Crystal record: ZrVGe (P4/nmm)

ZrVGe was modelled from ZrVSi (P4/nmm) by replacing Si by Ge.

Method
We optimised the atoms and lattice with plane-wave r2SCAN in our DFT code, keeping the symmetry. We then ran RPA@r2SCAN (VASP) on the result. For comparison we relaxed it with the hybrid HSE06 (our DFT code) and PBEsol (our DFT code).

Computing times, on virtual CPUs of a shared AMD EPYC server
Method | k-points | One run
r2SCAN (our DFT code) | 11×11×5 | 41 s on 1 CPU
PBEsol (our DFT code) | 11×11×5 | 30 s on 1 CPU
revTPSS (VASP) | 11×11×5 | not given
OFR2 (VASP) | 11×11×5 | not given
HSE06 (our DFT code) | 9×9×4 | 51 s on 4 CPUs
RPA@r2SCAN (VASP) | n/a | not given
One run is the wall time to compute the 6-atom cell from scratch, at fixed geometry with those k-points, plus any analysis of its bands, orbitals and charges, which differs between methods. The RPA's time for a cell covers about twenty starts of its program, on the primitive cell and several k-meshes, which count as one run.

The RPA's numerical error is about 5 meV per atom in a crystal with a clear gap and 15 in one without, or at times three times that, so it doesn't resolve smaller differences. HSE06 tends to make a metal's bands too wide and its moments too large, so a GGA is often nearer to measurement. The density of states is a broadened average over interpolated bands, and can be 20% or more from the value at the Fermi level itself.

Structure
The crystal is tetragonal (P4/nmm). Its primitive cell in fractional coordinates:
a, b, c = 3.714, 3.714, 7.329 Å; α, β, γ = 90°, 90°, 90°
Ge 0.5 0 0.7536
Ge 0 0.5 0.2464
V 0 0 0
V 0.5 0.5 0
Zr 0.5 0 0.3601
Zr 0 0.5 0.6399

Stability
At 0 K, r2SCAN finds no imaginary vibration at the zone centre, though the machine-learned potential PET-OMAD-S finds almost no stiffness against one strain.

Properties
Property | r2SCAN | HSE06 | PBEsol | RPA@r2SCAN
Formation energy (eV/atom) | −0.756 | −0.818 | −0.739 | −0.753
Volume per atom (Å³) | 16.85 | 16.66 | 16.44 | n/a
Bulk modulus (GPa) | n/a | 164 | 161 | n/a
Density of states at E_F (states/eV per atom) | 0.43 | 0.33 | 0.46 | n/a
Shear modulus (GPa) | n/a | 88 | 75 | n/a
Highest phonon at Γ (cm⁻¹) | 313 | n/a | 312 | n/a

It has no band gap in r2SCAN, and the states at the Fermi level are mainly V d and Zr d. It has none in HSE06 either.

Experiment
A sample of this composition has been made, with a cell that fits I4/mmm (Morozkin, 1999).